Relaxed structures: In7P4Sb3

One point defect at a time was put into In7P4Sb3: P vacancy (site 4 of 4); Sb vacancy (site 1 of 3). The perfect cell has 28 atoms. Its lattice was held, and the atoms relaxed.

A neutral P vacancy (site 4 of 4) in In7P4Sb3 (P1), 28-atom cell, relaxed in r2SCAN:
27
Lattice="0 -8.7425 0.0004 -9.5227 -2.1856 -0.0237 3.9849 -4.3709 -9.8972" pbc="T T T"
In -5.597 -10.864 -9.754
In -5.588 -6.623 -9.752
Sb -0.496 -10.932 -8.861
Sb -0.494 -6.544 -8.932
In -2.216 -8.728 -8.631
In -2.227 -13.121 -8.538
P 2.894 -8.631 -7.326
P 2.893 -4.478 -7.331
In 1.707 -10.927 -7.015
In 1.227 -6.55 -6.63
Sb -2.991 -8.736 -5.938
Sb -3.083 -4.377 -5.873
In -4.767 -10.877 -5.577
In -4.768 -6.606 -5.591
P 0.657 -10.926 -4.68
In -0.429 -8.552 -4.601
In -0.462 -4.551 -4.623
P -5.714 -6.565 -3.15
P -5.688 -10.941 -3.133
In -7.151 -4.383 -2.789
In -6.822 -8.752 -2.392
Sb -1.819 -8.685 -2.044
Sb -1.831 -4.425 -2.045
In -3.496 -2.179 -1.714
In -3.598 -6.56 -1.621
P -8.142 -4.378 -0.383
P -8.211 -8.741 -0.255

A neutral P vacancy (site 4 of 4) in In7P4Sb3 (P1), 28-atom cell, relaxed in PBEsol:
27
Lattice="0.0006 -8.688 -0.0004 -9.4812 -2.1714 -0.0212 3.9705 -4.3447 -9.851" pbc="T T T"
In 3.891 -8.629 -9.702
In 3.902 -4.408 -9.697
Sb -0.502 -6.509 -8.902
Sb -0.489 -10.86 -8.807
In -2.242 -8.678 -8.557
In -2.238 -13.036 -8.478
P 2.89 -8.577 -7.295
P 2.889 -4.446 -7.3
In 1.699 -10.857 -6.95
In 1.264 -6.503 -6.652
Sb -2.928 -8.68 -5.849
Sb -3.033 -4.352 -5.796
In -4.743 -6.57 -5.557
In -4.743 -10.807 -5.539
P 0.615 -10.852 -4.645
In -0.317 -8.406 -4.575
In -0.368 -4.593 -4.614
P -5.676 -10.879 -3.114
P -5.708 -6.531 -3.139
In -7.133 -4.362 -2.782
In -6.848 -8.704 -2.407
Sb -1.812 -8.622 -2.068
Sb -1.828 -4.41 -2.076
In -3.487 -2.165 -1.722
In -3.609 -6.526 -1.613
P -8.121 -4.351 -0.38
P -8.193 -8.686 -0.245

A neutral Sb vacancy (site 1 of 3) in In7P4Sb3 (P1), 28-atom cell, relaxed in r2SCAN:
27
Lattice="0 -8.7425 0.0004 -9.5227 -2.1856 -0.0237 3.9849 -4.3709 -9.8972" pbc="T T T"
In -5.52 -6.584 -9.882
In -5.436 -10.902 -9.818
In -1.93 -13.417 -8.929
Sb -0.547 -10.929 -8.875
In -1.903 -8.435 -8.901
P -6.447 -10.952 -7.376
P -6.476 -6.545 -7.411
In 1.597 -10.935 -7.038
In 1.965 -6.559 -6.672
Sb -2.958 -8.668 -6.187
Sb -2.958 -4.437 -6.199
In -4.551 -10.93 -5.554
In -4.664 -6.547 -5.499
P 0.623 -10.936 -4.653
P 0.525 -6.553 -4.568
In -0.849 -8.819 -4.32
In -0.863 -4.299 -4.305
P -5.67 -10.922 -3.15
P -5.681 -6.556 -3.138
In -7.098 -8.752 -2.808
In -7.09 -4.356 -2.842
Sb -2.147 -8.937 -1.772
Sb -2.094 -4.176 -1.724
In -3.564 -6.545 -1.606
In -4.182 -2.194 -0.967
P -8.115 -8.768 -0.409
P -8.051 -4.346 -0.418

A neutral Sb vacancy (site 1 of 3) in In7P4Sb3 (P1), 28-atom cell, relaxed in PBEsol:
27
Lattice="0.0006 -8.688 -0.0004 -9.4812 -2.1714 -0.0212 3.9705 -4.3447 -9.851" pbc="T T T"
In -5.402 -10.834 -9.766
In -5.498 -6.547 -9.835
In -1.914 -13.362 -8.901
In -1.88 -8.351 -8.865
Sb -0.563 -10.861 -8.821
P -6.438 -6.5 -7.375
P -6.409 -10.891 -7.339
In 1.592 -10.87 -7.011
In 1.96 -6.52 -6.64
Sb -2.94 -8.609 -6.169
Sb -2.939 -4.414 -6.185
In -4.524 -10.861 -5.528
In -4.646 -6.506 -5.462
P 0.622 -10.87 -4.633
P 0.518 -6.513 -4.542
In -0.844 -8.766 -4.303
In -0.861 -4.274 -4.287
P -5.639 -10.855 -3.136
P -5.652 -6.514 -3.11
In -7.064 -8.697 -2.796
In -7.059 -4.328 -2.826
Sb -2.147 -8.894 -1.765
Sb -2.085 -4.133 -1.711
In -3.545 -6.5 -1.583
In -4.172 -2.18 -0.958
P -8.082 -8.717 -0.408
P -8.011 -4.316 -0.411
